Relaxed structures: Cd3Hg3SeTe5

In Cd3Hg3SeTe5, every Cd atom was replaced by Zn or Pb. Each began in the structure of Cd3Hg3SeTe5, and the atoms and the lattice relaxed within its symmetry.

Cd3Hg3SeTe5 (Pmm2), relaxed in r2SCAN+D4:
{"group": "Pmm2", "cell": {"a": 4.586, "b": 4.588, "c": 19.301}, "sites": [["Cd", "1a", 0, 0, 0.0066], ["Cd", "1a", 0, 0, 0.6648], ["Cd", "1d", 0.5, 0.5, 0.1765], ["Hg", "1a", 0, 0, 0.3236], ["Hg", "1d", 0.5, 0.5, 0.4937], ["Hg", "1d", 0.5, 0.5, 0.8358], ["Se", "1b", 0, 0.5, 0.2485], ["Te", "1b", 0, 0.5, 0.5796], ["Te", "1b", 0, 0.5, 0.9214], ["Te", "1c", 0.5, 0, 0.0915], ["Te", "1c", 0.5, 0, 0.4083], ["Te", "1c", 0.5, 0, 0.7497]]}

Zn3Hg3SeTe5 (Pmm2), relaxed in PBEsol:
{"group": "Pmm2", "cell": {"a": 4.376, "b": 4.403, "c": 18.749}, "sites": [["Hg", "1a", 0, 0, 0.3143], ["Hg", "1d", 0.5, 0.5, 0.4982], ["Hg", "1d", 0.5, 0.5, 0.8398], ["Se", "1b", 0, 0.5, 0.233], ["Te", "1b", 0, 0.5, 0.5915], ["Te", "1b", 0, 0.5, 0.9327], ["Te", "1c", 0.5, 0, 0.0893], ["Te", "1c", 0.5, 0, 0.4069], ["Te", "1c", 0.5, 0, 0.7477], ["Zn", "1a", 0, 0, 0.0104], ["Zn", "1a", 0, 0, 0.6692], ["Zn", "1d", 0.5, 0.5, 0.1671]]}

Zn3Hg3SeTe5 (Pmm2), relaxed in r2SCAN+D4:
{"group": "Pmm2", "cell": {"a": 4.398, "b": 4.413, "c": 18.824}, "sites": [["Hg", "1a", 0, 0, 0.3142], ["Hg", "1d", 0.5, 0.5, 0.4984], ["Hg", "1d", 0.5, 0.5, 0.8401], ["Se", "1b", 0, 0.5, 0.2324], ["Te", "1b", 0, 0.5, 0.5916], ["Te", "1b", 0, 0.5, 0.933], ["Te", "1c", 0.5, 0, 0.0894], ["Te", "1c", 0.5, 0, 0.4064], ["Te", "1c", 0.5, 0, 0.7475], ["Zn", "1a", 0, 0, 0.0107], ["Zn", "1a", 0, 0, 0.6694], ["Zn", "1d", 0.5, 0.5, 0.1671]]}

Pb3Hg3SeTe5 (Pmm2), unstable to distortion according to a learned potential, relaxed in PBEsol:
{"group": "Pmm2", "cell": {"a": 4.639, "b": 4.734, "c": 21.244}, "sites": [["Hg", "1a", 0, 0, 0.6609], ["Hg", "1d", 0.5, 0.5, 0.1711], ["Hg", "1d", 0.5, 0.5, 0.5132], ["Pb", "1a", 0, 0, 0.0001], ["Pb", "1a", 0, 0, 0.3423], ["Pb", "1d", 0.5, 0.5, 0.8082], ["Se", "1c", 0.5, 0, 0.7271], ["Te", "1b", 0, 0.5, 0.2468], ["Te", "1b", 0, 0.5, 0.5884], ["Te", "1b", 0, 0.5, 0.9053], ["Te", "1c", 0.5, 0, 0.097], ["Te", "1c", 0.5, 0, 0.4396]]}

Pb3Hg3SeTe5 (Pmm2), held on the lattice of Cd3Hg3SeTe5, relaxed in r2SCAN:
{"group": "Pmm2", "cell": {"a": 4.605, "b": 4.607, "c": 19.393}, "sites": [["Hg", "1a", 0, 0, 0.3369], ["Hg", "1d", 0.5, 0.5, 0.4842], ["Hg", "1d", 0.5, 0.5, 0.8284], ["Pb", "1a", 0, 0, 0.0004], ["Pb", "1a", 0, 0, 0.6564], ["Pb", "1d", 0.5, 0.5, 0.1943], ["Se", "1b", 0, 0.5, 0.2753], ["Te", "1b", 0, 0.5, 0.5592], ["Te", "1b", 0, 0.5, 0.9035], ["Te", "1c", 0.5, 0, 0.0972], ["Te", "1c", 0.5, 0, 0.4105], ["Te", "1c", 0.5, 0, 0.7537]]}

Pb3Hg3SeTe5 (Pmm2), held on the lattice of Cd3Hg3SeTe5, relaxed in PBEsol:
{"group": "Pmm2", "cell": {"a": 4.555, "b": 4.561, "c": 19.249}, "sites": [["Hg", "1a", 0, 0, 0.3366], ["Hg", "1d", 0.5, 0.5, 0.4845], ["Hg", "1d", 0.5, 0.5, 0.8284], ["Pb", "1a", 0, 0, 0.0002], ["Pb", "1a", 0, 0, 0.6565], ["Pb", "1d", 0.5, 0.5, 0.1939], ["Se", "1b", 0, 0.5, 0.2752], ["Te", "1b", 0, 0.5, 0.5596], ["Te", "1b", 0, 0.5, 0.9035], ["Te", "1c", 0.5, 0, 0.097], ["Te", "1c", 0.5, 0, 0.4107], ["Te", "1c", 0.5, 0, 0.7538]]}
